Relaxed structures: TaNi3

The outermost plane of Ni on both faces of a (0001) film of TaNi3 was replaced by Fe, Co or Cu. The film has 24 atoms in its cell. They relaxed, at the in-plane lattice that an earlier step gave it.

A (0001) film of TaNi3, about 13 Å thick, relaxed in PBEsol:
24
Lattice="5.0733 0 0 -2.5367 4.3936 0 0 0 23.8628" pbc="T T F"
Ta 0 0 6.643
Ni 2.537 0.019 6.653
Ni 1.285 2.187 6.653
Ni 3.789 2.187 6.653
Ni 1.274 0.735 8.736
Ni 3.8 0.735 8.736
Ta 0 2.929 8.654
Ni 2.537 2.923 8.736
Ni 0 1.432 10.81
Ni -1.296 3.678 10.81
Ni 1.296 3.678 10.81
Ta 2.537 1.465 10.964
Ta 0 2.929 12.899
Ni 1.24 0.716 13.053
Ni 3.833 0.716 13.053
Ni 2.537 2.962 13.053
Ni 0 1.471 15.127
Ni -1.263 3.658 15.127
Ni 1.263 3.658 15.127
Ta 2.537 1.465 15.209
Ta 0 0 17.22
Ni -1.252 2.206 17.21
Ni 1.252 2.206 17.21
Ni 0 4.375 17.21

A (0001) film of TaNi3, about 13 Å thick, relaxed in r2SCAN:
24
Lattice="5.0733 0 0 -2.5367 4.3936 0 0 0 23.8628" pbc="T T F"
Ta 0 0 6.615
Ni 2.537 0.019 6.626
Ni 1.285 2.187 6.626
Ni 3.789 2.187 6.626
Ta 0 2.929 8.635
Ni 1.274 0.736 8.718
Ni 3.799 0.736 8.718
Ni 2.537 2.922 8.718
Ni 0 1.431 10.797
Ni -1.297 3.678 10.797
Ni 1.297 3.678 10.797
Ta 2.537 1.465 10.969
Ta 0 2.929 12.894
Ni 1.239 0.716 13.066
Ni 3.834 0.716 13.066
Ni 2.537 2.963 13.066
Ni 0 1.471 15.145
Ni -1.262 3.658 15.145
Ni 1.262 3.658 15.145
Ta 2.537 1.465 15.227
Ta 0 0 17.248
Ni -1.252 2.206 17.236
Ni 1.252 2.206 17.236
Ni 0 4.375 17.236

A (0001) film of TaNi3, about 13 Å thick, with Fe for the outermost Ni, spin-polarized, relaxed in PBEsol:
24
Lattice="5.0733 0 0 -2.5367 4.3936 0 0 0 23.5789" pbc="T T F"
Ta 0 0 6.493
Fe 2.537 0.022 6.515
Fe 1.287 2.186 6.515
Fe 3.786 2.186 6.515
Ta 0 2.929 8.539
Ni 1.272 0.734 8.617
Ni 3.802 0.734 8.617
Ni 2.537 2.925 8.617
Ni 0 1.42 10.709
Ni -1.307 3.684 10.709
Ni 1.307 3.684 10.709
Ta 2.537 1.465 10.783
Ta 0 2.929 12.795
Ni 1.23 0.71 12.87
Ni 3.843 0.71 12.87
Ni 2.537 2.973 12.87
Ni 0 1.468 14.962
Ta 2.537 1.465 15.039
Ni -1.265 3.66 14.962
Ni 1.265 3.66 14.962
Ta 0 0 17.086
Fe -1.249 2.208 17.064
Fe 1.249 2.208 17.064
Fe 0 4.372 17.064

A (0001) film of TaNi3, about 13 Å thick, with Fe for the outermost Ni, spin-polarized, relaxed in r2SCAN:
24
Lattice="5.0733 0 0 -2.5367 4.3936 0 0 0 23.5789" pbc="T T F"
Ta 0 0 6.439
Fe 2.537 0.029 6.398
Fe 1.294 2.182 6.398
Fe 3.78 2.182 6.398
Ta 0 2.929 8.541
Ni 1.27 0.733 8.578
Ni 3.804 0.733 8.578
Ni 2.537 2.928 8.578
Ni 0 1.424 10.686
Ni -1.303 3.682 10.686
Ni 1.303 3.682 10.686
Ta 2.537 1.465 10.787
Ta 0 2.929 12.792
Ni 1.233 0.712 12.893
Ni 3.84 0.712 12.893
Ni 2.537 2.969 12.893
Ni 0 1.466 15.001
Ta 2.537 1.465 15.038
Ni -1.267 3.661 15.001
Ni 1.267 3.661 15.001
Ta 0 0 17.14
Fe -1.243 2.212 17.18
Fe 1.243 2.212 17.18
Fe 0 4.364 17.18

A (0001) film of TaNi3, about 13 Å thick, with Co for the outermost Ni, spin-polarized, relaxed in PBEsol:
24
Lattice="5.0733 0 0 -2.5367 4.3936 0 0 0 23.5789" pbc="T T F"
Ta 0 0 6.561
Co 2.537 0.012 6.585
Co 1.279 2.191 6.585
Co 3.794 2.191 6.585
Ta 0 2.929 8.493
Ni 1.277 0.737 8.655
Ni 3.796 0.737 8.655
Ni 2.537 2.919 8.655
Ni 0 1.417 10.716
Ni -1.31 3.685 10.716
Ni 1.31 3.685 10.716
Ta 2.537 1.465 10.801
Ta 0 2.929 12.778
Ni 1.227 0.709 12.863
Ni 3.846 0.709 12.863
Ni 2.537 2.977 12.863
Ni 0 1.475 14.924
Ni -1.26 3.656 14.924
Ni 1.26 3.656 14.924
Ta 2.537 1.465 15.086
Ta 0 0 17.018
Co -1.258 2.203 16.994
Co 1.258 2.203 16.994
Co 0 4.381 16.994

A (0001) film of TaNi3, about 13 Å thick, with Co for the outermost Ni, spin-polarized, relaxed in r2SCAN (doubtful):
24
Lattice="5.0733 0 0 -2.5367 4.3936 0 0 0 23.5789" pbc="T T F"
Ta 0 0 6.462
Co -1.265 2.199 6.488
Co 1.265 2.199 6.488
Co 0 4.39 6.488
Ta 0 2.929 8.526
Ni 1.27 0.733 8.587
Ni 3.803 0.733 8.587
Ni 2.537 2.927 8.587
Ni 0 1.422 10.685
Ni -1.305 3.683 10.685
Ni 1.305 3.683 10.685
Ta 2.537 1.465 10.797
Ta 0 2.929 12.782
Ni 1.232 0.711 12.894
Ni 3.842 0.711 12.894
Ni 2.537 2.972 12.894
Ni 0 1.466 14.992
Ni -1.267 3.66 14.992
Ni 1.267 3.66 14.992
Ta 2.537 1.465 15.052
Ta 0 0 17.117
Co 2.537 0.003 17.091
Co 1.271 2.195 17.091
Co 3.802 2.195 17.091

A (0001) film of TaNi3, about 13 Å thick, with Cu for the outermost Ni, relaxed in PBEsol:
24
Lattice="5.0733 0 0 -2.5367 4.3936 0 0 0 23.5789" pbc="T T F"
Cu 2.537 0.051 6.411
Cu 1.312 2.172 6.411
Cu 3.761 2.172 6.411
Ta 0 0 6.523
Ni 1.272 0.735 8.555
Ni 3.801 0.735 8.555
Ta 0 2.929 8.587
Ni 2.537 2.925 8.555
Ni 0 1.422 10.64
Ni -1.306 3.683 10.64
Ni 1.306 3.683 10.64
Ta 2.537 1.465 10.873
Ta 0 2.929 12.706
Ni 1.231 0.711 12.939
Ni 3.842 0.711 12.939
Ni 2.537 2.972 12.939
Ni 0 1.469 15.023
Ta 2.537 1.465 14.992
Ni -1.264 3.659 15.023
Ni 1.264 3.659 15.023
Ta 0 0 17.056
Cu -1.224 2.222 17.168
Cu 1.224 2.222 17.168
Cu 0 4.343 17.168

A (0001) film of TaNi3, about 13 Å thick, with Cu for the outermost Ni, relaxed in r2SCAN:
24
Lattice="5.0733 0 0 -2.5367 4.3936 0 0 0 23.5789" pbc="T T F"
Cu 2.537 0.053 6.387
Cu 1.314 2.171 6.387
Cu 3.759 2.171 6.387
Ta 0 0 6.478
Ni 1.272 0.734 8.531
Ni 3.802 0.734 8.531
Ni 2.537 2.925 8.531
Ta 0 2.929 8.575
Ni 0 1.42 10.627
Ni -1.307 3.683 10.627
Ni 1.307 3.683 10.627
Ta 2.537 1.465 10.875
Ta 0 2.929 12.704
Ni 1.23 0.71 12.952
Ni 3.843 0.71 12.952
Ni 2.537 2.973 12.952
Ni 0 1.468 15.048
Ta 2.537 1.465 15.004
Ni -1.265 3.66 15.048
Ni 1.265 3.66 15.048
Ta 0 0 17.101
Cu -1.223 2.223 17.192
Cu 1.223 2.223 17.192
Cu 0 4.341 17.192
